Relaxed structures: TiMoSe2Te2

In TiMoSe2Te2, every Ti atom was replaced by Zr or Nb. Each began in the structure of TiMoSe2Te2, and the atoms and the lattice relaxed within its symmetry.

ZrMoSe2Te2 (Pm), held on the lattice of TiMoSe2Te2, relaxed in PBE+D3(BJ) (VASP):
{"group": "Pm", "cell": {"a": 5.984, "b": 3.455, "c": 13.163, "beta": 98.53}, "sites": [["Mo", "1b", 0.2221, 0.5, 0.5017], ["Mo", "1b", 0.7699, 0.5, 0.9994], ["Se", "1a", 0.1201, 0, 0.6295], ["Se", "1a", 0.5685, 0, 0.8743], ["Se", "1a", 0.966, 0, 0.1263], ["Se", "1b", 0.8611, 0.5, 0.3659], ["Te", "1a", 0.3406, 0, 0.3568], ["Te", "1b", 0.0423, 0.5, 0.8462], ["Te", "1b", 0.4955, 0.5, 0.1515], ["Te", "1b", 0.6003, 0.5, 0.6501], ["Zr", "1a", 0.2664, 0, 0.9996], ["Zr", "1a", 0.7472, 0, 0.4987]]}
